Relaxed structures: VFeCoAl

One point defect at a time was put into VFeCoAl: Co-on-Fe antisite; Co vacancy. The perfect cell has 32 atoms. Its lattice was held, and the atoms relaxed.

VFeCoAl (F-43m), spin-polarized, relaxed in r2SCAN (VASP):
{"group": "F-43m", "cell": {"a": 5.693}, "sites": [["Al", "4a", 0, 0, 0], ["Co", "4d", 0.25, 0.25, 0.75], ["Fe", "4c", 0.25, 0.25, 0.25], ["V", "4b", 0, 0, 0.5]]}

A neutral Co-on-Fe antisite in VFeCoAl (F-43m), 32-atom cell, spin-polarized, relaxed in r2SCAN (VASP):
{"group": "F-43m", "cell": {"a": 11.386}, "sites": [["Al", "16e", 0.1246, 0.1246, 0.6246], ["Al", "16e", 0.1247, 0.1247, 0.1247], ["Co", "4a", 0, 0, 0], ["Co", "4c", 0.25, 0.25, 0.25], ["Co", "4d", 0.25, 0.25, 0.75], ["Co", "24f", 0, 0, 0.2503], ["Fe", "4b", 0, 0, 0.5], ["Fe", "24g", 0.0004, 0.25, 0.75], ["V", "16e", 0.1251, 0.1251, 0.3749], ["V", "16e", 0.1261, 0.1261, 0.8739]]}

A neutral Co-on-Fe antisite in VFeCoAl (F-43m), 32-atom cell, spin-polarized, relaxed in PBEsol (Quantum ESPRESSO):
{"group": "F-43m", "cell": {"a": 11.318}, "sites": [["Al", "16e", 0.1246, 0.1246, 0.1246], ["Al", "16e", 0.1247, 0.1247, 0.6247], ["Co", "4a", 0, 0, 0], ["Co", "4c", 0.25, 0.25, 0.25], ["Co", "4d", 0.25, 0.25, 0.75], ["Co", "24f", 0, 0, 0.2503], ["Fe", "4b", 0, 0, 0.5], ["Fe", "24g", 0.0003, 0.25, 0.75], ["V", "16e", 0.1251, 0.1251, 0.3749], ["V", "16e", 0.1261, 0.1261, 0.8739]]}

A neutral Co vacancy in VFeCoAl (F-43m), 32-atom cell, spin-polarized, relaxed in r2SCAN (VASP) (doubtful):
{"group": "F-43m", "cell": {"a": 11.386}, "sites": [["Al", "16e", 0.1243, 0.1243, 0.1243], ["Al", "16e", 0.1285, 0.1285, 0.6285], ["Co", "4c", 0.25, 0.25, 0.25], ["Co", "24f", 0, 0, 0.2511], ["Fe", "4a", 0, 0, 0], ["Fe", "4b", 0, 0, 0.5], ["Fe", "24g", 0.0022, 0.25, 0.25], ["V", "16e", 0.1244, 0.1244, 0.3756], ["V", "16e", 0.1278, 0.1278, 0.8722]]}

A neutral Co vacancy in VFeCoAl (F-43m), 32-atom cell, spin-polarized, relaxed in PBEsol (Quantum ESPRESSO):
{"group": "F-43m", "cell": {"a": 11.318}, "sites": [["Al", "16e", 0.1243, 0.1243, 0.1243], ["Al", "16e", 0.1298, 0.1298, 0.6298], ["Co", "4c", 0.25, 0.25, 0.25], ["Co", "24f", 0, 0, 0.251], ["Fe", "4a", 0, 0, 0], ["Fe", "4b", 0, 0, 0.5], ["Fe", "24g", 0.0029, 0.25, 0.25], ["V", "16e", 0.1241, 0.1241, 0.3759], ["V", "16e", 0.1282, 0.1282, 0.8718]]}
